Relaxed structures: MgCdZnTe3

In MgCdZnTe3, every Te atom was replaced by O, S or Se. Each began in the structure of MgCdZnTe3, and the atoms and the lattice relaxed within its symmetry.

MgCdZnTe3 (P63mc), relaxed in r2SCAN (our DFT code):
{"group": "P6_3mc", "cell": {"a": 4.5, "c": 22.267}, "sites": [["Cd", "2b", "1/3", "2/3", 0.9991], ["Mg", "2b", "1/3", "2/3", 0.6696], ["Te", "2b", "1/3", "2/3", 0.1262], ["Te", "2b", "1/3", "2/3", 0.4517], ["Te", "2b", "1/3", "2/3", 0.7959], ["Zn", "2b", "1/3", "2/3", 0.3325]]}

MgCdZnTe3 (P63mc), relaxed in LDA (VASP):
{"group": "P6_3mc", "cell": {"a": 4.42, "c": 21.913}, "sites": [["Cd", "2b", "1/3", "2/3", 0.9989], ["Mg", "2b", "1/3", "2/3", 0.6699], ["Te", "2b", "1/3", "2/3", 0.1253], ["Te", "2b", "1/3", "2/3", 0.4517], ["Te", "2b", "1/3", "2/3", 0.7966], ["Zn", "2b", "1/3", "2/3", 0.3326]]}

MgCdZnTe3 (P63mc), relaxed in r2SCAN+rVV10 (our DFT code):
{"group": "P6_3mc", "cell": {"a": 4.473, "c": 22.175}, "sites": [["Cd", "2b", "1/3", "2/3", 0.9992], ["Mg", "2b", "1/3", "2/3", 0.6698], ["Te", "2b", "1/3", "2/3", 0.126], ["Te", "2b", "1/3", "2/3", 0.4515], ["Te", "2b", "1/3", "2/3", 0.796], ["Zn", "2b", "1/3", "2/3", 0.3324]]}

MgCdZnO3 (P63mc), relaxed in PBEsol (our DFT code):
{"group": "P6_3mc", "cell": {"a": 3.332, "c": 16.425}, "sites": [["Cd", "2b", "1/3", "2/3", 0.0029], ["Mg", "2b", "1/3", "2/3", 0.6712], ["O", "2b", "1/3", "2/3", 0.1368], ["O", "2b", "1/3", "2/3", 0.4456], ["O", "2b", "1/3", "2/3", 0.7912], ["Zn", "2b", "1/3", "2/3", 0.3273]]}

MgCdZnO3 (P63mc), relaxed in LDA (VASP):
{"group": "P6_3mc", "cell": {"a": 3.296, "c": 16.313}, "sites": [["Cd", "2b", "1/3", "2/3", 0.0036], ["Mg", "2b", "1/3", "2/3", 0.6714], ["O", "2b", "1/3", "2/3", 0.1372], ["O", "2b", "1/3", "2/3", 0.4449], ["O", "2b", "1/3", "2/3", 0.7909], ["Zn", "2b", "1/3", "2/3", 0.327]]}

MgCdZnO3 (P63mc), relaxed in r2SCAN+rVV10 (our DFT code):
{"group": "P6_3mc", "cell": {"a": 3.321, "c": 16.438}, "sites": [["Cd", "2b", "1/3", "2/3", 0.0031], ["Mg", "2b", "1/3", "2/3", 0.6717], ["O", "2b", "1/3", "2/3", 0.1371], ["O", "2b", "1/3", "2/3", 0.4452], ["O", "2b", "1/3", "2/3", 0.7908], ["Zn", "2b", "1/3", "2/3", 0.3272]]}

MgCdZnS3 (P63mc), relaxed in LDA (VASP):
{"group": "P6_3mc", "cell": {"a": 3.926, "c": 19.346}, "sites": [["Cd", "2b", "1/3", "2/3", 0.9998], ["Mg", "2b", "1/3", "2/3", 0.6702], ["S", "2b", "1/3", "2/3", 0.1283], ["S", "2b", "1/3", "2/3", 0.4498], ["S", "2b", "1/3", "2/3", 0.7959], ["Zn", "2b", "1/3", "2/3", 0.331]]}

MgCdZnS3 (P63mc), relaxed in r2SCAN+rVV10 (our DFT code):
{"group": "P6_3mc", "cell": {"a": 3.969, "c": 19.569}, "sites": [["Cd", "2b", "1/3", "2/3", 0.9999], ["Mg", "2b", "1/3", "2/3", 0.6702], ["S", "2b", "1/3", "2/3", 0.1289], ["S", "2b", "1/3", "2/3", 0.4497], ["S", "2b", "1/3", "2/3", 0.7954], ["Zn", "2b", "1/3", "2/3", 0.331]]}

MgCdZnSe3 (P63mc), relaxed in LDA (VASP):
{"group": "P6_3mc", "cell": {"a": 4.115, "c": 20.303}, "sites": [["Cd", "2b", "1/3", "2/3", 0.9996], ["Mg", "2b", "1/3", "2/3", 0.6698], ["Se", "2b", "1/3", "2/3", 0.1276], ["Se", "2b", "1/3", "2/3", 0.4506], ["Se", "2b", "1/3", "2/3", 0.796], ["Zn", "2b", "1/3", "2/3", 0.3314]]}

MgCdZnSe3 (P63mc), relaxed in r2SCAN+rVV10 (our DFT code):
{"group": "P6_3mc", "cell": {"a": 4.157, "c": 20.52}, "sites": [["Cd", "2b", "1/3", "2/3", 0.9998], ["Mg", "2b", "1/3", "2/3", 0.6698], ["Se", "2b", "1/3", "2/3", 0.1281], ["Se", "2b", "1/3", "2/3", 0.4505], ["Se", "2b", "1/3", "2/3", 0.7954], ["Zn", "2b", "1/3", "2/3", 0.3314]]}
